Relaxed structures: BaTiO3

In BaTiO3, a fraction x of the Ba atoms was replaced by Sr. Every composition used one cell of 10 atoms with 2 of these sites, and the atoms and the lattice relaxed.

BaSrTi2O6 (I4mm), relaxed in PBE (VASP):
{"group": "I4mm", "cell": {"a": 5.612, "c": 8.197}, "sites": [["Ba", "2a", 0, 0, 0.7921], ["O", "4b", 0, 0.5, 0.2745], ["O", "8c", 0.2483, 0.2483, 0.529], ["Sr", "2a", 0, 0, 0.3017], ["Ti", "4b", 0, 0.5, 0.0505]]}
